Relaxed structures: GaP

Biaxial strain was applied to GaP in the (10-10) plane. Positive strain is tensile. The atoms and the rest of the lattice relaxed, so that the only stress is the imposed one.

GaP (R-3m), relaxed in PBE (VASP):
{"group": "R-3m", "cell": {"a": 3.883, "c": 19.298}, "sites": [["Ga", "6c", 0, 0, 0.4356], ["P", "6c", 0, 0, 0.0574]]}

GaP (R-3m), -0.8% biaxial strain in the (10-10) plane, relaxed in PBE (VASP):
{"group": "C2/m", "cell": {"a": 6.752, "b": 3.852, "c": 6.774, "beta": 109.6}, "sites": [["Ga", "4i", 0.0642, 0.5, 0.6934], ["P", "4i", 0.0586, 0, 0.173]]}

GaP (R-3m), -0.8% biaxial strain in the (10-10) plane, relaxed in LDA (GPAW):
{"group": "C2/m", "cell": {"a": 6.659, "b": 3.796, "c": 6.674, "beta": 109.64}, "sites": [["Ga", "4i", 0.0638, 0.5, 0.6919], ["P", "4i", 0.0591, 0, 0.1738]]}

GaP (R-3m), -1.6% biaxial strain in the (10-10) plane, relaxed in PBE (VASP):
{"group": "C2/m", "cell": {"a": 6.78, "b": 3.821, "c": 6.736, "beta": 109.99}, "sites": [["Ga", "4i", 0.064, 0.5, 0.6935], ["P", "4i", 0.0599, 0, 0.1737]]}

GaP (R-3m), -1.6% biaxial strain in the (10-10) plane, relaxed in LDA (GPAW):
{"group": "C2/m", "cell": {"a": 6.693, "b": 3.765, "c": 6.638, "beta": 110.08}, "sites": [["Ga", "4i", 0.0637, 0.5, 0.6922], ["P", "4i", 0.0604, 0, 0.1746]]}

GaP (R-3m), -2.4% biaxial strain in the (10-10) plane, relaxed in PBE (VASP):
{"group": "C2/m", "cell": {"a": 6.809, "b": 3.789, "c": 6.699, "beta": 110.42}, "sites": [["Ga", "4i", 0.0637, 0.5, 0.6937], ["P", "4i", 0.0614, 0, 0.1745]]}

GaP (R-3m), -2.4% biaxial strain in the (10-10) plane, relaxed in LDA (GPAW):
{"group": "C2/m", "cell": {"a": 6.727, "b": 3.734, "c": 6.603, "beta": 110.53}, "sites": [["Ga", "4i", 0.0635, 0.5, 0.6924], ["P", "4i", 0.062, 0, 0.1753]]}

GaP (R-3m), -2.4% biaxial strain in the (10-10) plane, other dimensions held, relaxed in PBE (VASP):
{"group": "C2/m", "cell": {"a": 6.725, "b": 3.789, "c": 6.667, "beta": 109.65}, "sites": [["Ga", "4i", 0.0648, 0.5, 0.6933], ["P", "4i", 0.0599, 0, 0.1741]]}

GaP (R-3m), -2.4% biaxial strain in the (10-10) plane, other dimensions held, relaxed in LDA (GPAW):
{"group": "C2/m", "cell": {"a": 6.627, "b": 3.734, "c": 6.567, "beta": 109.66}, "sites": [["Ga", "4i", 0.0646, 0.5, 0.6918], ["P", "4i", 0.0601, 0, 0.1748]]}
